Relaxed structures: Pt3Sn2

One point defect at a time was put into Pt3Sn2: Sn vacancy (8-fold site); Pt vacancy (9-fold site); H interstitial. The perfect cell has 30 atoms. Its lattice was held, and the atoms relaxed.

Pt3Sn2 (Cmcm), relaxed in r2SCAN:
{"group": "Cmcm", "cell": {"a": 3.841, "b": 12.577, "c": 7.825}, "sites": [["Pt", "4c", 0, 0.47, 0.25], ["Pt", "8f", 0, 0.3429, 0.56], ["Sn", "4a", 0, 0, 0], ["Sn", "4c", 0, 0.2537, 0.25]]}

Pt3Sn2 (Cmcm), relaxed in PBEsol:
{"group": "Cmcm", "cell": {"a": 3.844, "b": 12.423, "c": 7.799}, "sites": [["Pt", "4c", 0, 0.4705, 0.25], ["Pt", "8f", 0, 0.3422, 0.5595], ["Sn", "4a", 0, 0, 0], ["Sn", "4c", 0, 0.2526, 0.25]]}

Pt3Sn2 (Cmcm), relaxed in r2SCAN+D3(BJ)-ATM:
{"group": "Cmcm", "cell": {"a": 3.82, "b": 12.523, "c": 7.826}, "sites": [["Pt", "4c", 0, 0.4701, 0.25], ["Pt", "8f", 0, 0.3426, 0.5595], ["Sn", "4a", 0, 0, 0], ["Sn", "4c", 0, 0.2536, 0.25]]}

A neutral Sn vacancy (8-fold site) in Pt3Sn2 (Cmcm), 30-atom cell, relaxed in r2SCAN:
{"group": "C2/m", "cell": {"a": 12.577, "b": 11.522, "c": 7.825, "beta": 90.0}, "sites": [["Pt", "4i", 0.0317, 0.5, 0.2489], ["Pt", "4i", 0.1566, 0.5, 0.9389], ["Pt", "4i", 0.1569, 0.5, 0.5609], ["Pt", "8j", 0.0321, 0.1673, 0.2503], ["Pt", "8j", 0.1509, 0.1628, 0.9362], ["Pt", "8j", 0.1568, 0.167, 0.5598], ["Sn", "2c", 0, 0, 0.5], ["Sn", "4g", 0, 0.3305, 0], ["Sn", "4h", 0, 0.3323, 0.5], ["Sn", "4i", 0.2483, 0.5, 0.2485], ["Sn", "8j", 0.246, 0.1684, 0.2437]]}

A neutral Sn vacancy (8-fold site) in Pt3Sn2 (Cmcm), 30-atom cell, relaxed in PBEsol:
{"group": "C2/m", "cell": {"a": 12.423, "b": 11.532, "c": 7.799, "beta": 90.0}, "sites": [["Pt", "4i", 0.0311, 0.5, 0.2492], ["Pt", "4i", 0.1571, 0.5, 0.9392], ["Pt", "4i", 0.1576, 0.5, 0.5616], ["Pt", "8j", 0.0316, 0.1666, 0.25], ["Pt", "8j", 0.1507, 0.161, 0.9374], ["Pt", "8j", 0.1573, 0.1669, 0.5594], ["Sn", "2c", 0, 0, 0.5], ["Sn", "4g", 0, 0.3306, 0], ["Sn", "4h", 0, 0.3322, 0.5], ["Sn", "4i", 0.2487, 0.5, 0.2492], ["Sn", "8j", 0.2473, 0.1693, 0.2434]]}

A neutral Sn vacancy (8-fold site) in Pt3Sn2 (Cmcm), 30-atom cell, relaxed in r2SCAN+D3(BJ)-ATM:
{"group": "C2/m", "cell": {"a": 12.523, "b": 11.46, "c": 7.826, "beta": 90.0}, "sites": [["Pt", "4i", 0.0314, 0.5, 0.249], ["Pt", "4i", 0.1569, 0.5, 0.9396], ["Pt", "4i", 0.1571, 0.5, 0.5611], ["Pt", "8j", 0.0319, 0.1664, 0.25], ["Pt", "8j", 0.151, 0.1613, 0.9369], ["Pt", "8j", 0.1574, 0.167, 0.5588], ["Sn", "2c", 0, 0, 0.5], ["Sn", "4g", 0, 0.3301, 0], ["Sn", "4h", 0, 0.3319, 0.5], ["Sn", "4i", 0.2478, 0.5, 0.2493], ["Sn", "8j", 0.2464, 0.1689, 0.2431]]}

A neutral Pt vacancy (9-fold site) in Pt3Sn2 (Cmcm), 30-atom cell, relaxed in r2SCAN:
{"group": "Amm2", "cell": {"a": 7.825, "b": 11.522, "c": 12.577}, "sites": [["Pt", "2b", 0.5, 0, 0.8634], ["Pt", "4c", 0.1887, 0, 0.9833], ["Pt", "4c", 0.3082, 0, 0.6775], ["Pt", "4d", 0, 0.1694, 0.3027], ["Pt", "4e", 0.5, 0.1672, 0.3641], ["Pt", "8f", 0.1881, 0.166, 0.4913], ["Pt", "8f", 0.3109, 0.1669, 0.1772], ["Sn", "2a", 0, 0, 0.5967], ["Sn", "2b", 0.5, 0, 0.0792], ["Sn", "4c", 0.2471, 0, 0.3346], ["Sn", "4d", 0, 0.1637, 0.0853], ["Sn", "4e", 0.5, 0.1665, 0.5794], ["Sn", "8f", 0.2463, 0.1646, 0.8324]]}

A neutral Pt vacancy (9-fold site) in Pt3Sn2 (Cmcm), 30-atom cell, relaxed in PBEsol:
{"group": "Amm2", "cell": {"a": 7.799, "b": 11.532, "c": 12.423}, "sites": [["Pt", "2b", 0.5, 0, 0.8627], ["Pt", "4c", 0.1893, 0, 0.9841], ["Pt", "4c", 0.3088, 0, 0.6762], ["Pt", "4d", 0, 0.1689, 0.3033], ["Pt", "4e", 0.5, 0.1672, 0.3635], ["Pt", "8f", 0.1882, 0.1659, 0.492], ["Pt", "8f", 0.3104, 0.167, 0.1766], ["Sn", "2a", 0, 0, 0.5968], ["Sn", "2b", 0.5, 0, 0.08], ["Sn", "4c", 0.2474, 0, 0.3348], ["Sn", "4d", 0, 0.1635, 0.0844], ["Sn", "4e", 0.5, 0.1668, 0.5801], ["Sn", "8f", 0.2459, 0.1644, 0.8324]]}

A neutral Pt vacancy (9-fold site) in Pt3Sn2 (Cmcm), 30-atom cell, relaxed in r2SCAN+D3(BJ)-ATM:
{"group": "Amm2", "cell": {"a": 7.826, "b": 11.46, "c": 12.523}, "sites": [["Pt", "2b", 0.5, 0, 0.8633], ["Pt", "4c", 0.189, 0, 0.9836], ["Pt", "4c", 0.3079, 0, 0.6773], ["Pt", "4d", 0, 0.169, 0.3029], ["Pt", "4e", 0.5, 0.1676, 0.3639], ["Pt", "8f", 0.1885, 0.1659, 0.4917], ["Pt", "8f", 0.3104, 0.1669, 0.1767], ["Sn", "2a", 0, 0, 0.5972], ["Sn", "2b", 0.5, 0, 0.0791], ["Sn", "4c", 0.2477, 0, 0.3346], ["Sn", "4d", 0, 0.1637, 0.0854], ["Sn", "4e", 0.5, 0.1665, 0.5793], ["Sn", "8f", 0.2455, 0.1645, 0.8323]]}

A neutral H interstitial in Pt3Sn2 (Cmcm), 30-atom cell, relaxed in r2SCAN:
{"group": "Amm2", "cell": {"a": 7.825, "b": 11.522, "c": 12.577}, "sites": [["H", "2a", 0, 0, 0.6053], ["Pt", "2a", 0, 0, 0.1323], ["Pt", "2b", 0.5, 0, 0.1926], ["Pt", "4c", 0.1906, 0, 0.3203], ["Pt", "4c", 0.3103, 0, 0.0062], ["Pt", "4d", 0, 0.1533, 0.6331], ["Pt", "4e", 0.5, 0.1773, 0.6953], ["Pt", "8f", 0.1906, 0.1671, 0.8214], ["Pt", "8f", 0.3097, 0.1657, 0.5073], ["Sn", "2a", 0, 0, 0.9158], ["Sn", "2b", 0.5, 0, 0.4087], ["Sn", "4c", 0.2744, 0, 0.6704], ["Sn", "4d", 0, 0.1659, 0.4169], ["Sn", "4e", 0.5, 0.1686, 0.9123], ["Sn", "8f", 0.2432, 0.1668, 0.1623]]}

A neutral H interstitial in Pt3Sn2 (Cmcm), 30-atom cell, relaxed in PBEsol:
{"group": "Amm2", "cell": {"a": 7.799, "b": 11.532, "c": 12.423}, "sites": [["H", "2a", 0, 0, 0.5979], ["Pt", "2a", 0, 0, 0.1329], ["Pt", "2b", 0.5, 0, 0.192], ["Pt", "4c", 0.1911, 0, 0.321], ["Pt", "4c", 0.3097, 0, 0.0054], ["Pt", "4d", 0, 0.1509, 0.634], ["Pt", "4e", 0.5, 0.1782, 0.6952], ["Pt", "8f", 0.191, 0.1676, 0.8224], ["Pt", "8f", 0.3091, 0.1653, 0.507], ["Sn", "2a", 0, 0, 0.9146], ["Sn", "2b", 0.5, 0, 0.4096], ["Sn", "4c", 0.2758, 0, 0.6716], ["Sn", "4d", 0, 0.1656, 0.4162], ["Sn", "4e", 0.5, 0.1689, 0.9138], ["Sn", "8f", 0.2424, 0.167, 0.1622]]}

A neutral H interstitial in Pt3Sn2 (Cmcm), 30-atom cell, relaxed in r2SCAN+D3(BJ)-ATM:
{"group": "Amm2", "cell": {"a": 7.826, "b": 11.46, "c": 12.523}, "sites": [["H", "2a", 0, 0, 0.6055], ["Pt", "2a", 0, 0, 0.1324], ["Pt", "2b", 0.5, 0, 0.1924], ["Pt", "4c", 0.191, 0, 0.3208], ["Pt", "4c", 0.3097, 0, 0.0057], ["Pt", "4d", 0, 0.1538, 0.6333], ["Pt", "4e", 0.5, 0.1777, 0.6952], ["Pt", "8f", 0.1912, 0.1671, 0.8218], ["Pt", "8f", 0.3091, 0.1655, 0.507], ["Sn", "2a", 0, 0, 0.9156], ["Sn", "2b", 0.5, 0, 0.4086], ["Sn", "4c", 0.2745, 0, 0.6704], ["Sn", "4d", 0, 0.166, 0.4169], ["Sn", "4e", 0.5, 0.1687, 0.9124], ["Sn", "8f", 0.243, 0.1667, 0.1623]]}
